Relaxed structures: Cu2ZnSiTe4

In Cu2ZnSiTe4, one Zn atom in 4 was replaced by B, Sb or Bi. All runs used one cell of 32 atoms, in which the atoms and the lattice relaxed.

Cu2ZnSiTe4 (I-42m), relaxed in optPBE-vdW (VASP):
{"group": "I-42m", "cell": {"a": 6.085, "c": 12.05}, "sites": [["Cu", "4d", 0, 0.5, 0.25], ["Si", "2b", 0, 0, 0.5], ["Te", "8i", 0.2412, 0.2412, 0.3702], ["Zn", "2a", 0, 0, 0]]}

B substituting for Zn in Cu2ZnSiTe4 (I-42m), 1 in 4, relaxed in r2SCAN (our DFT code):
{"group": "I-4m2", "cell": {"a": 8.421, "c": 23.478}, "sites": [["B", "2a", 0, 0, 0], ["Cu", "16j", 0.2425, 0.2428, 0.1227], ["Si", "4e", 0, 0, 0.2551], ["Si", "4f", 0, 0.5, 0.5006], ["Te", "8i", 0, 0.227, 0.942], ["Te", "8i", 0, 0.2387, 0.1878], ["Te", "8i", 0, 0.2496, 0.6808], ["Te", "8i", 0, 0.2594, 0.4345], ["Zn", "2b", 0, 0, 0.5], ["Zn", "2c", 0, 0.5, 0.25], ["Zn", "2d", 0, 0.5, 0.75]]}

B substituting for Zn in Cu2ZnSiTe4 (I-42m), 1 in 4, relaxed in PBEsol (our DFT code):
{"group": "I-4m2", "cell": {"a": 8.377, "c": 23.176}, "sites": [["B", "2a", 0, 0, 0], ["Cu", "16j", 0.2423, 0.2428, 0.1225], ["Si", "4e", 0, 0, 0.2555], ["Si", "4f", 0, 0.5, 0.5011], ["Te", "8i", 0, 0.2257, 0.9417], ["Te", "8i", 0, 0.2398, 0.1872], ["Te", "8i", 0, 0.2514, 0.6798], ["Te", "8i", 0, 0.2586, 0.434], ["Zn", "2b", 0, 0, 0.5], ["Zn", "2c", 0, 0.5, 0.25], ["Zn", "2d", 0, 0.5, 0.75]]}

B substituting for Zn in Cu2ZnSiTe4 (I-42m), 1 in 4, relaxed in optPBE-vdW (VASP):
{"group": "I-4m2", "cell": {"a": 8.562, "c": 23.84}, "sites": [["B", "2a", 0, 0, 0], ["Cu", "16j", 0.2419, 0.2425, 0.1227], ["Si", "4e", 0, 0, 0.2555], ["Si", "4f", 0, 0.5, 0.5006], ["Te", "8i", 0, 0.2253, 0.9422], ["Te", "8i", 0, 0.2385, 0.1879], ["Te", "8i", 0, 0.2499, 0.6804], ["Te", "8i", 0, 0.2598, 0.4343], ["Zn", "2b", 0, 0, 0.5], ["Zn", "2c", 0, 0.5, 0.25], ["Zn", "2d", 0, 0.5, 0.75]]}

B substituting for Zn in Cu2ZnSiTe4 (I-42m), 1 in 4, relaxed in HSE06 (our DFT code):
{"group": "I-4m2", "cell": {"a": 8.409, "c": 23.781}, "sites": [["B", "2a", 0, 0, 0], ["Cu", "16j", 0.2421, 0.2421, 0.8772], ["Si", "4e", 0, 0, 0.2551], ["Si", "4f", 0, 0.5, 0.0001], ["Te", "8i", 0, 0.2271, 0.9433], ["Te", "8i", 0, 0.2365, 0.1888], ["Te", "8i", 0, 0.2469, 0.6818], ["Te", "8i", 0, 0.2607, 0.4351], ["Zn", "2b", 0, 0, 0.5], ["Zn", "2c", 0, 0.5, 0.25], ["Zn", "2d", 0, 0.5, 0.75]]}

Sb substituting for Zn in Cu2ZnSiTe4 (I-42m), 1 in 4, relaxed in r2SCAN (our DFT code):
{"group": "I-4m2", "cell": {"a": 8.613, "c": 23.654}, "sites": [["Cu", "16j", 0.2424, 0.248, 0.3729], ["Sb", "2a", 0, 0, 0], ["Si", "4e", 0, 0, 0.2477], ["Si", "4f", 0, 0.5, 0.5005], ["Te", "8i", 0, 0.2389, 0.6871], ["Te", "8i", 0, 0.2439, 0.1843], ["Te", "8i", 0, 0.257, 0.4359], ["Te", "8i", 0, 0.2823, 0.9269], ["Zn", "2b", 0, 0, 0.5], ["Zn", "2c", 0, 0.5, 0.25], ["Zn", "2d", 0, 0.5, 0.75]]}

Sb substituting for Zn in Cu2ZnSiTe4 (I-42m), 1 in 4, relaxed in PBEsol (our DFT code):
{"group": "I-4m2", "cell": {"a": 8.545, "c": 23.439}, "sites": [["Cu", "16j", 0.2422, 0.2483, 0.3728], ["Sb", "2a", 0, 0, 0], ["Si", "4e", 0, 0, 0.2478], ["Si", "4f", 0, 0.5, 0.5001], ["Te", "8i", 0, 0.2406, 0.6865], ["Te", "8i", 0, 0.2454, 0.1839], ["Te", "8i", 0, 0.2554, 0.4352], ["Te", "8i", 0, 0.2817, 0.9259], ["Zn", "2b", 0, 0, 0.5], ["Zn", "2c", 0, 0.5, 0.25], ["Zn", "2d", 0, 0.5, 0.75]]}

Sb substituting for Zn in Cu2ZnSiTe4 (I-42m), 1 in 4, relaxed in optPBE-vdW (VASP):
{"group": "I-4m2", "cell": {"a": 8.76, "c": 23.99}, "sites": [["Cu", "16j", 0.2422, 0.2485, 0.3727], ["Sb", "2a", 0, 0, 0], ["Si", "4e", 0, 0, 0.2482], ["Si", "4f", 0, 0.5, 0.5002], ["Te", "8i", 0, 0.2394, 0.6868], ["Te", "8i", 0, 0.2434, 0.1845], ["Te", "8i", 0, 0.2575, 0.4356], ["Te", "8i", 0, 0.2809, 0.9271], ["Zn", "2b", 0, 0, 0.5], ["Zn", "2c", 0, 0.5, 0.25], ["Zn", "2d", 0, 0.5, 0.75]]}

Sb substituting for Zn in Cu2ZnSiTe4 (I-42m), 1 in 4, relaxed in HSE06 (our DFT code):
{"group": "I-4m2", "cell": {"a": 8.661, "c": 23.66}, "sites": [["Cu", "16j", 0.2433, 0.2488, 0.3732], ["Sb", "2a", 0, 0, 0], ["Si", "4e", 0, 0, 0.2485], ["Si", "4f", 0, 0.5, 0], ["Te", "8i", 0, 0.2372, 0.6872], ["Te", "8i", 0, 0.2404, 0.1853], ["Te", "8i", 0, 0.2603, 0.4364], ["Te", "8i", 0, 0.2824, 0.9294], ["Zn", "2b", 0, 0, 0.5], ["Zn", "2c", 0, 0.5, 0.25], ["Zn", "2d", 0, 0.5, 0.75]]}

Bi substituting for Zn in Cu2ZnSiTe4 (I-42m), 1 in 4, relaxed in r2SCAN (our DFT code):
{"group": "I-4m2", "cell": {"a": 8.624, "c": 23.696}, "sites": [["Bi", "2a", 0, 0, 0], ["Cu", "16j", 0.2407, 0.2476, 0.3725], ["Si", "4e", 0, 0, 0.247], ["Si", "4f", 0, 0.5, 0.5008], ["Te", "8i", 0, 0.2377, 0.6877], ["Te", "8i", 0, 0.245, 0.1842], ["Te", "8i", 0, 0.2566, 0.4362], ["Te", "8i", 0, 0.2842, 0.9255], ["Zn", "2b", 0, 0, 0.5], ["Zn", "2c", 0, 0.5, 0.25], ["Zn", "2d", 0, 0.5, 0.75]]}

Bi substituting for Zn in Cu2ZnSiTe4 (I-42m), 1 in 4, relaxed in PBEsol (our DFT code):
{"group": "I-4m2", "cell": {"a": 8.559, "c": 23.464}, "sites": [["Bi", "2a", 0, 0, 0], ["Cu", "16j", 0.2408, 0.2478, 0.3725], ["Si", "4e", 0, 0, 0.2471], ["Si", "4f", 0, 0.5, 0.5004], ["Te", "8i", 0, 0.2394, 0.687], ["Te", "8i", 0, 0.2463, 0.1837], ["Te", "8i", 0, 0.2551, 0.4354], ["Te", "8i", 0, 0.284, 0.9245], ["Zn", "2b", 0, 0, 0.5], ["Zn", "2c", 0, 0.5, 0.25], ["Zn", "2d", 0, 0.5, 0.75]]}

Bi substituting for Zn in Cu2ZnSiTe4 (I-42m), 1 in 4, relaxed in optPBE-vdW (VASP):
{"group": "I-4m2", "cell": {"a": 8.768, "c": 24.04}, "sites": [["Bi", "2a", 0, 0, 0], ["Cu", "16j", 0.2408, 0.2481, 0.3723], ["Si", "4e", 0, 0, 0.2476], ["Si", "4f", 0, 0.5, 0.5003], ["Te", "8i", 0, 0.2385, 0.6873], ["Te", "8i", 0, 0.2442, 0.1844], ["Te", "8i", 0, 0.2569, 0.4358], ["Te", "8i", 0, 0.283, 0.9258], ["Zn", "2b", 0, 0, 0.5], ["Zn", "2c", 0, 0.5, 0.25], ["Zn", "2d", 0, 0.5, 0.75]]}

Bi substituting for Zn in Cu2ZnSiTe4 (I-42m), 1 in 4, relaxed in HSE06 (our DFT code):
{"group": "I-4m2", "cell": {"a": 8.674, "c": 23.694}, "sites": [["Bi", "2a", 0, 0, 0], ["Cu", "16j", 0.2417, 0.2484, 0.3728], ["Si", "4e", 0, 0, 0.2479], ["Si", "4f", 0, 0.5, 0.5005], ["Te", "8i", 0, 0.2363, 0.6877], ["Te", "8i", 0, 0.2411, 0.1852], ["Te", "8i", 0, 0.2603, 0.4368], ["Te", "8i", 0, 0.2846, 0.9278], ["Zn", "2b", 0, 0, 0.5], ["Zn", "2c", 0, 0.5, 0.25], ["Zn", "2d", 0, 0.5, 0.75]]}
